Relaxed structures: SbVC2

In SbVC2, every V atom was replaced by Nb or Ta. Each began in the structure of SbVC2, and the atoms and the lattice relaxed within its symmetry.

SbTaC2 (R3m), held on the lattice of SbVC2, relaxed in PBE+D3(BJ):
{"group": "R3m", "cell": {"a": 3.272, "c": 20.672}, "sites": [["C", "3a", 0, 0, 0.5172], ["C", "3a", 0, 0, 0.9829], ["Sb", "3a", 0, 0, 0.1323], ["Ta", "3a", 0, 0, 0.6177]]}
